Crystal record: Ti6CN3 (P21/m)

The starting structure is a calculated one from the Alexandria database (agm003577820).

r2SCAN: meta-GGA DFT (our DFT code), gave the structure
HSE06: hybrid DFT (our DFT code), at the r2SCAN geometry
PBEsol: plane-wave DFT (our DFT code), relaxed for itself

Computing times, on virtual CPUs of a shared AMD EPYC server
Method | k-points | One run
r2SCAN (our DFT code) | 4×11×4 | 2.6 min on 1 CPU
r2SCAN (VASP) | 4×11×4 | not given
PBEsol (our DFT code) | 4×11×4 | 1.9 min on 1 CPU
SCAN+rVV10 (VASP) | 4×11×4 | not given
r2SCAN+rVV10 (VASP) | 4×11×4 | not given
HSE06 (our DFT code) | 4×10×4 | 2 min on 8 CPUs
One run is the wall time to compute the 20-atom cell from scratch, at fixed geometry with those k-points, plus any analysis of its bands, orbitals and charges, which differs between methods.

The formation energy's elemental references include diamond-cubic C. HSE06 tends to make a metal's bands too wide and its moments too large, so a GGA is often nearer to measurement. The density of states is a broadened average over interpolated bands, and can be 20% or more from the value at the Fermi level itself.

Formation energy (eV/atom): r2SCAN gives −1.414, PBEsol gives −1.404
Volume per atom (Å³): r2SCAN gives 11.14, PBEsol gives 10.88
Bulk modulus (GPa): PBEsol gives 221
Density of states within 0.4 eV of E_F (states/eV per atom): r2SCAN gives 0.44, HSE06 gives 0.30, PBEsol gives 0.47

It has no band gap in r2SCAN, and the states at the Fermi level are mainly Ti d. It has none in HSE06 either.

At 0 K, PBEsol finds no imaginary vibration at the zone centre.

The crystal is monoclinic (P21/m). Its primitive cell in fractional coordinates:
a, b, c = 8.859, 2.979, 9.364 Å; α, β, γ = 90°, 115.69°, 90°
C 0.7964 0.75 0.4275
C 0.2036 0.25 0.5725
N 0.0176 0.75 0.7701
N 0.9824 0.25 0.2299
N 0.4148 0.75 0.341
N 0.5852 0.25 0.659
N 0.6554 0.75 0.0684
N 0.3446 0.25 0.9316
Ti 0.0488 0.75 0.4063
Ti 0.9512 0.25 0.5937
Ti 0.2461 0.75 0.7583
Ti 0.7539 0.25 0.2417
Ti 0.408 0.75 0.5718
Ti 0.592 0.25 0.4282
Ti 0.4337 0.75 0.1081
Ti 0.5663 0.25 0.8919
Ti 0.7643 0.75 0.7353
Ti 0.2357 0.25 0.2647
Ti 0.8937 0.75 0.0689
Ti 0.1063 0.25 0.9311